Relaxed structures: BaH4O2I2

In BaH4O2I2, one I atom in 8 was replaced by S or Te. All runs used one cell of 36 atoms, in which the atoms and the lattice relaxed.

BaH4O2I2 (C2/c), relaxed in HSE06:
{"group": "C2/c", "cell": {"a": 11.202, "b": 7.648, "c": 8.702, "beta": 112.93}, "sites": [["Ba", "4e", 0, 0.0984, 0.75], ["H", "8f", 0.0684, 0.2895, 0.1215], ["H", "8f", 0.0802, 0.2899, 0.4534], ["I", "8f", 0.2104, 0.4799, 0.8498], ["O", "8f", 0.0059, 0.2171, 0.442]]}

BaH4O2I2 (C2/c), relaxed in PBEsol:
{"group": "C2/c", "cell": {"a": 11.022, "b": 7.414, "c": 8.497, "beta": 112.66}, "sites": [["Ba", "4e", 0, 0.0966, 0.25], ["H", "8f", 0.072, 0.2966, 0.6254], ["H", "8f", 0.0813, 0.2968, 0.9513], ["I", "8f", 0.211, 0.483, 0.3512], ["O", "8f", 0.0046, 0.2207, 0.9424]]}

BaH4O2I2 (C2/c), relaxed in r2SCAN:
{"group": "C2/c", "cell": {"a": 11.162, "b": 7.624, "c": 8.666, "beta": 112.98}, "sites": [["Ba", "4e", 0, 0.0969, 0.75], ["H", "8f", 0.0684, 0.2914, 0.1219], ["H", "8f", 0.0812, 0.2906, 0.4544], ["I", "8f", 0.2107, 0.4805, 0.8495], ["O", "8f", 0.0061, 0.2177, 0.4423]]}

Te substituting for I in BaH4O2I2 (C2/c), 1 in 8, spin-polarized, relaxed in HSE06:
36
Lattice="0.0024 -7.7021 -0.0055 -2.4098 3.8459 -7.9302 11.2502 -0.0035 -0.0427" pbc="T T T"
H 2.129 -2.196 -7.592
H 7.796 1.606 -7.566
O 2.926 -1.649 -7.48
O 8.595 2.158 -7.503
H -2.031 1.616 -6.95
H 3.502 -2.199 -6.913
I 0.332 -4.036 -6.787
I 6 -0.143 -6.774
Ba 2.444 0.784 -5.957
Ba 8.064 -3.097 -5.942
Te 4.439 -4.013 -5.195
I -1.166 -0.165 -5.162
H 1.205 -2.183 -4.978
H 6.857 1.645 -4.93
H 2.655 -2.197 -4.485
O 1.848 -1.646 -4.486
O 7.53 -5.55 -4.444
H 8.305 1.567 -4.411
H 0.525 -5.517 -3.606
H 6.207 -1.635 -3.594
O 7.019 -2.162 -3.492
O 1.321 1.635 -3.509
H 1.946 -5.494 -3.029
H 7.616 -1.593 -2.978
I 10.026 -3.7 -2.802
I 4.392 0.165 -2.792
Ba 6.497 -4.629 -1.985
Ba 0.844 -0.777 -1.985
I 2.925 -3.715 -1.43
H 10.902 -5.46 -1.009
H 5.242 -1.653 -1.021
I 8.429 0.133 -1.03
O 0.265 -6.03 -0.474
O 5.861 -2.205 -0.512
H 1.072 -5.497 -0.393
H 6.651 -1.642 -0.415

Te substituting for I in BaH4O2I2 (C2/c), 1 in 8, spin-polarized, relaxed in PBEsol:
36
Lattice="-0.0014 -7.4816 -0.0103 -2.407 3.7295 -7.7417 11.0729 0.0019 0.0108" pbc="T T T"
H 2.049 -2.2 -7.366
O 2.862 -1.635 -7.28
H 7.617 1.51 -7.321
O 8.437 2.074 -7.277
H -2.006 1.519 -6.754
H 3.452 -2.186 -6.686
I 0.306 -3.902 -6.63
I 5.87 -0.114 -6.574
Ba 7.896 -3.021 -5.756
Ba 2.382 0.745 -5.797
Te 4.359 -3.878 -5.015
I -1.164 -0.157 -5.043
H 1.149 -2.191 -4.886
H 6.718 1.536 -4.812
H 2.625 -2.187 -4.381
O 1.788 -1.635 -4.368
H 8.186 1.477 -4.27
O 7.381 2.062 -4.29
H 0.467 -5.306 -3.51
O 6.913 -2.061 -3.365
H 6.082 -1.521 -3.45
O 1.28 1.606 -3.427
H 1.919 -5.295 -2.941
H 7.52 -1.49 -2.828
I 9.85 -3.609 -2.692
I 4.303 0.144 -2.715
Ba 6.361 -4.478 -1.923
Ba 0.813 -0.744 -1.94
I 2.871 -3.626 -1.402
H 10.695 -5.249 -0.969
H 5.116 -1.547 -1.007
I 8.273 0.122 -0.933
O 0.243 -5.833 -0.466
O 5.737 -2.116 -0.477
H 1.069 -5.292 -0.404
H 6.545 -1.544 -0.377

Te substituting for I in BaH4O2I2 (C2/c), 1 in 8, spin-polarized, relaxed in r2SCAN:
36
Lattice="0.0016 -7.6809 -0.0064 -2.4002 3.834 -7.8901 11.2107 -0.0024 -0.0436" pbc="T T T"
H 2.12 -2.201 -7.549
H 7.76 1.596 -7.525
O 8.563 2.152 -7.464
O 2.92 -1.652 -7.442
H 3.499 -2.202 -6.87
H -2.023 1.606 -6.908
I 0.332 -4.016 -6.749
I 5.972 -0.144 -6.736
Ba 8.034 -3.093 -5.913
Ba 2.43 0.774 -5.932
Te 4.428 -3.997 -5.168
I -1.156 -0.164 -5.14
H 1.2 -2.189 -4.961
H 6.838 1.627 -4.916
H 2.656 -2.198 -4.467
O 1.842 -1.648 -4.465
O 7.505 -5.54 -4.426
H 8.287 1.557 -4.391
H 0.518 -5.493 -3.587
H 6.182 -1.619 -3.571
O 6.996 -2.149 -3.472
O 1.316 1.635 -3.491
H 1.942 -5.472 -3.01
H 7.596 -1.58 -2.955
I 9.99 -3.697 -2.788
I 4.372 0.16 -2.78
Ba 6.467 -4.61 -1.983
Ba 0.833 -0.769 -1.977
I 2.91 -3.705 -1.408
H 10.858 -5.438 -1.012
H 5.22 -1.638 -1.026
I 8.406 0.132 -1.04
O 0.261 -6.011 -0.471
O 5.839 -2.194 -0.515
H 1.072 -5.476 -0.393
H 6.632 -1.631 -0.417
